Relaxed structures: TiNbCN

One point defect at a time was put into TiNbCN: C-on-N antisite; Nb vacancy. The perfect cell has 28 atoms. Its lattice was held, and the atoms relaxed.

A neutral C-on-N antisite in TiNbCN (R3m), 28-atom cell, relaxed in PBE (Quantum ESPRESSO):
{"group": "R3", "cell": {"a": 8.165, "c": 15.257}, "sites": [["C", "3a", 0, 0, 0.3597], ["C", "3a", 0, 0, 0.854], ["C", "9b", 0.0481, 0.2388, 0.5209], ["C", "9b", 0.1428, 0.7148, 0.8543], ["N", "9b", 0.0463, 0.2362, 0.0263], ["N", "9b", 0.1434, 0.7129, 0.3597], ["Nb", "3a", 0, 0, 0.6038], ["Nb", "9b", 0.0497, 0.2366, 0.2731], ["Nb", "9b", 0.1426, 0.7146, 0.6043], ["Ti", "3a", 0, 0, 0.1111], ["Ti", "9b", 0.0482, 0.2385, 0.7772], ["Ti", "9b", 0.1455, 0.7163, 0.1081]]}

A neutral Nb vacancy in TiNbCN (R3m), 28-atom cell, relaxed in PBE (Quantum ESPRESSO):
{"group": "R3", "cell": {"a": 8.165, "c": 15.257}, "sites": [["C", "3a", 0, 0, 0.5689], ["C", "9b", 0.0491, 0.2422, 0.236], ["C", "9b", 0.1436, 0.7146, 0.569], ["N", "3a", 0, 0, 0.0745], ["N", "9b", 0.0459, 0.2376, 0.7406], ["N", "9b", 0.136, 0.7167, 0.0755], ["Nb", "9b", 0.0534, 0.2489, 0.9876], ["Nb", "9b", 0.1408, 0.7204, 0.3177], ["Ti", "3a", 0, 0, 0.8251], ["Ti", "9b", 0.0552, 0.2335, 0.4842], ["Ti", "9b", 0.1514, 0.7161, 0.8271]]}
